Relaxed structures: GaAl2As3

One point defect at a time was put into GaAl2As3: Ga-on-Al antisite (site 3 of 4); Ga vacancy (site 1 of 2); Al interstitial. The perfect cell has 36 atoms. Its lattice was held, and the atoms relaxed.

A neutral Ga-on-Al antisite (site 3 of 4) in GaAl2As3 (P3m1), 36-atom cell, relaxed in PBE (VASP):
{"group": "P31m", "cell": {"a": 7.008, "c": 19.986}, "sites": [["Al", "1a", 0, 0, 0.3346], ["Al", "2b", "1/3", "2/3", 0.3345], ["Al", "2b", "1/3", "2/3", 0.6675], ["Al", "3c", 0, 0.6663, 0.8337], ["Al", "3c", 0, 0.6667, 0.5009], ["As", "1a", 0, 0, 0.1258], ["As", "1a", 0, 0, 0.4593], ["As", "1a", 0, 0, 0.7926], ["As", "2b", "1/3", "2/3", 0.1259], ["As", "2b", "1/3", "2/3", 0.4591], ["As", "2b", "1/3", "2/3", 0.792], ["As", "3c", 0, 0.6658, 0.6255], ["As", "3c", 0, 0.6666, 0.9584], ["As", "3c", 0, 0.6667, 0.2931], ["Ga", "1a", 0, 0, 0.0009], ["Ga", "1a", 0, 0, 0.6677], ["Ga", "2b", "1/3", "2/3", 0.001], ["Ga", "3c", 0, 0.6667, 0.1681]]}

A neutral Ga vacancy (site 1 of 2) in GaAl2As3 (P3m1), 36-atom cell, spin-polarized, relaxed in PBE (VASP):
{"group": "P31m", "cell": {"a": 7.008, "c": 19.986}, "sites": [["Al", "1a", 0, 0, 0.5], ["Al", "1a", 0, 0, 0.8337], ["Al", "2b", "1/3", "2/3", 0.4985], ["Al", "2b", "1/3", "2/3", 0.8361], ["Al", "3c", 0, 0.3294, 0.3305], ["Al", "3c", 0, 0.3342, 0.6671], ["As", "1a", 0, 0, 0.2857], ["As", "1a", 0, 0, 0.6255], ["As", "1a", 0, 0, 0.9585], ["As", "2b", "1/3", "2/3", 0.2911], ["As", "2b", "1/3", "2/3", 0.6244], ["As", "2b", "1/3", "2/3", 0.9622], ["As", "3c", 0, 0.3008, 0.1309], ["As", "3c", 0, 0.3316, 0.4571], ["As", "3c", 0, 0.3348, 0.7927], ["Ga", "2b", "1/3", "2/3", 0.1651], ["Ga", "3c", 0, 0.3297, 0.0062]]}

A neutral Al interstitial in GaAl2As3 (P3m1), 36-atom cell, relaxed in PBE (VASP):
{"group": "P31m", "cell": {"a": 7.008, "c": 19.986}, "sites": [["Al", "1a", 0, 0, 0.2259], ["Al", "3c", 0, 0.3336, 0.5032], ["Al", "3c", 0, 0.3337, 0.833], ["Al", "3c", 0, 0.6669, 0.6683], ["Al", "3c", 0, 0.6725, 0.3388], ["As", "3c", 0, 0.3337, 0.627], ["As", "3c", 0, 0.335, 0.9574], ["As", "3c", 0, 0.3399, 0.2941], ["As", "3c", 0, 0.6669, 0.7922], ["As", "3c", 0, 0.6675, 0.4619], ["As", "3c", 0, 0.6806, 0.1235], ["Ga", "3c", 0, 0.3541, 0.1651], ["Ga", "3c", 0, 0.6689, 0.9973]]}
